Relaxed structures: Sr2YS3

One point defect at a time was put into Sr2YS3: S vacancy (next to 6 Sr); Y vacancy; Xe interstitial. The perfect cell has 24 atoms. Its lattice was held, and the atoms relaxed.

Sr2YS3 (P-3m1), relaxed in PBEsol (our DFT code):
{"group": "P-3m1", "cell": {"a": 4.049, "c": 10.135}, "sites": [["S", "1b", 0, 0, 0.5], ["S", "2d", "1/3", "2/3", 0.1493], ["Sr", "2d", "1/3", "2/3", 0.6728], ["Y", "1a", 0, 0, 0]]}

Sr2YS3 (P-3m1), relaxed in rev-vdW-DF2 (CP2K):
{"group": "P-3m1", "cell": {"a": 4.089, "c": 10.218}, "sites": [["S", "1b", 0, 0, 0.5], ["S", "2d", "1/3", "2/3", 0.8511], ["Sr", "2d", "1/3", "2/3", 0.3272], ["Y", "1a", 0, 0, 0]]}

A neutral S vacancy (next to 6 Sr) in Sr2YS3 (P-3m1), 24-atom cell, relaxed in r2SCAN (our DFT code):
{"group": "P-3m1", "cell": {"a": 8.206, "c": 10.255}, "sites": [["S", "2d", "1/3", "2/3", 0.151], ["S", "3f", 0, 0.5, 0.5], ["S", "6i", 0.1669, 0.3337, 0.8513], ["Sr", "2d", "1/3", "2/3", 0.6725], ["Sr", "6i", 0.1663, 0.3325, 0.3272], ["Y", "1a", 0, 0, 0], ["Y", "3e", 0, 0.5, 0]]}

A neutral S vacancy (next to 6 Sr) in Sr2YS3 (P-3m1), 24-atom cell, relaxed in PBEsol (our DFT code):
{"group": "P-3m1", "cell": {"a": 8.099, "c": 10.135}, "sites": [["S", "2d", "1/3", "2/3", 0.1514], ["S", "3f", 0, 0.5, 0.5], ["S", "6i", 0.1668, 0.3336, 0.8511], ["Sr", "2d", "1/3", "2/3", 0.6728], ["Sr", "6i", 0.1666, 0.3332, 0.3264], ["Y", "1a", 0, 0, 0], ["Y", "3e", 0, 0.5, 0]]}

A neutral Y vacancy in Sr2YS3 (P-3m1), 24-atom cell, relaxed in r2SCAN (our DFT code):
{"group": "P-3m1", "cell": {"a": 8.206, "c": 10.255}, "sites": [["S", "1b", 0, 0, 0.5], ["S", "2d", "1/3", "2/3", 0.1487], ["S", "3f", 0, 0.5, 0.5], ["S", "6i", 0.1746, 0.3493, 0.8499], ["Sr", "2d", "1/3", "2/3", 0.6672], ["Sr", "6i", 0.1638, 0.3276, 0.3236], ["Y", "3e", 0, 0.5, 0]]}

A neutral Y vacancy in Sr2YS3 (P-3m1), 24-atom cell, relaxed in PBEsol (our DFT code):
{"group": "P-3m1", "cell": {"a": 8.099, "c": 10.135}, "sites": [["S", "1b", 0, 0, 0.5], ["S", "2d", "1/3", "2/3", 0.1489], ["S", "3f", 0, 0.5, 0.5], ["S", "6i", 0.1738, 0.3476, 0.8505], ["Sr", "2d", "1/3", "2/3", 0.6681], ["Sr", "6i", 0.164, 0.328, 0.3238], ["Y", "3e", 0, 0.5, 0]]}

A neutral Y vacancy in Sr2YS3 (P-3m1), 24-atom cell, relaxed in rev-vdW-DF2 (CP2K):
{"group": "P-3m1", "cell": {"a": 8.179, "c": 10.218}, "sites": [["S", "1b", 0, 0, 0.5], ["S", "2d", "1/3", "2/3", 0.1486], ["S", "3f", 0, 0.5, 0.5], ["S", "6i", 0.1739, 0.3479, 0.851], ["Sr", "2d", "1/3", "2/3", 0.6678], ["Sr", "6i", 0.1639, 0.3278, 0.3237], ["Y", "3e", 0, 0.5, 0]]}

A neutral Xe interstitial in Sr2YS3 (P-3m1), 24-atom cell, relaxed in r2SCAN (our DFT code):
25
Lattice="8.2059 0 0 -4.1029 7.1065 0 0 0 10.2547" pbc="T T T"
Y -2.051 3.637 0.001
S 2.051 1.278 1.253
S 6.154 1.281 1.424
S 0.002 4.825 1.539
S 4.101 4.825 1.539
Sr -0.202 2.444 3.247
Sr 4.305 2.444 3.247
Sr 2.051 6.17 3.166
Sr -2.051 6.022 3.445
S 2.051 1.505 4.214
S -2.051 3.624 5.227
S 0.211 6.916 5.278
S 3.892 6.916 5.278
Xe 2.051 4.102 5.486
Sr 2.051 1.112 6.927
Sr 6.154 1.211 6.915
Sr -0.227 4.891 7.211
Sr 4.33 4.891 7.211
S 0.004 2.44 8.709
S 4.099 2.44 8.709
S 2.051 5.982 8.782
S -2.051 6.069 8.888
Y -0.017 0.09 10.249
Y 4.12 0.09 10.249
Y 2.051 3.628 10.243

A neutral Xe interstitial in Sr2YS3 (P-3m1), 24-atom cell, relaxed in PBEsol (our DFT code):
25
Lattice="8.0988 0 0 -4.0494 7.0138 0 0 0 10.1355" pbc="T T T"
Y -0.016 0.094 0
Y 4.066 0.094 0
S 2.025 1.263 1.273
S 6.074 1.272 1.408
S 0.003 4.763 1.516
S 4.047 4.763 1.516
Sr 2.025 6.093 3.123
Sr -0.2 2.418 3.212
Sr 4.249 2.418 3.212
Sr -2.025 5.911 3.388
S 2.025 1.446 4.167
S -2.025 3.579 5.176
S 0.207 6.831 5.207
S 3.843 6.831 5.207
Xe 2.025 4.036 5.395
Sr 6.074 1.198 6.838
Sr 2.025 1.107 6.864
Sr -0.216 4.831 7.124
Sr 4.265 4.831 7.124
S 0.003 2.409 8.611
S 4.046 2.409 8.611
S 2.025 5.908 8.674
S -2.025 5.994 8.787
Y -2.025 3.591 10.133
Y 2.025 3.58 10.127
